Tetragonal Ge2N2O from first principles

Ge2N2O was modelled from Zr2N2O (Imm2; itself made from Ge2N2O by substitution) by replacing Zr by Ge.

Method
VASP relaxed the cell in r2SCAN, with PBE PAW potentials (N, O, Ge_d), a 520 eV cutoff, Gaussian smearing of 0.1 eV. That geometry also served for TASK (VASP). A copy was also relaxed with PBEsol (Quantum ESPRESSO) and the machine-learned potential SevenNet-l3i5.

Computing times, on virtual CPUs of a shared Intel Xeon server
Method | k-points | One run
r2SCAN (VASP) | 9×9×9 | not given
PBEsol (Quantum ESPRESSO) | 9×9×9 | 98 s on 1 CPU
rSCAN (VASP) | 9×9×9 | not given
TASK (VASP) | 9×9×9 | not given
HSE06 (VASP) | 8×8×8 | not given
SevenNet-l3i5 | n/a | under 1 s on 1 CPU
One run is the wall time to compute the 5-atom cell from scratch, at fixed geometry with those k-points, plus any analysis of its bands, orbitals and charges, which differs between methods. HSE06 (VASP) takes its exact exchange from every second k-point along each axis.

A machine-learned potential finds that this structure, once disturbed, distorts and gains at least 12 meV per atom. TASK is a meta-GGA for band gaps, whose exchange depends strongly on the kinetic energy density, with LDA correlation. The density of states is a broadened average over interpolated bands, and can be 20% or more from the value at the Fermi level itself.

Structure
Tetragonal, I4/mmm (No. 139), with a = 3.664 Å, c = 9.807 Å
N 4d (0, 1/2, 1/4)
O 2b (0, 0, 1/2)
Ge 4e (0, 0, 0.323)

Stability
At 0 K, PBEsol finds it unstable against strain.

Properties
Property | Method and value
Band gap (eV) | r2SCAN gives 0.00, PBEsol gives 0.00, TASK gives 0.32
Formation energy (eV/atom) | r2SCAN gives −0.393, PBEsol gives −0.391, SevenNet-l3i5 gives −0.333
Volume per atom (Å³) | r2SCAN gives 13.17, PBEsol gives 13.27, SevenNet-l3i5 gives 13.56
Density of states at E_F (states/eV per atom) | r2SCAN gives 0.08, PBEsol gives 0.13
Highest phonon at Γ (cm⁻¹) | PBEsol gives 931, SevenNet-l3i5 gives 788

It has no band gap in r2SCAN, and the states at the Fermi level are mainly N p.

Experiment
A sample of this composition has been made, with a cell that fits Cmc21 (Jorgensen et al., 1979).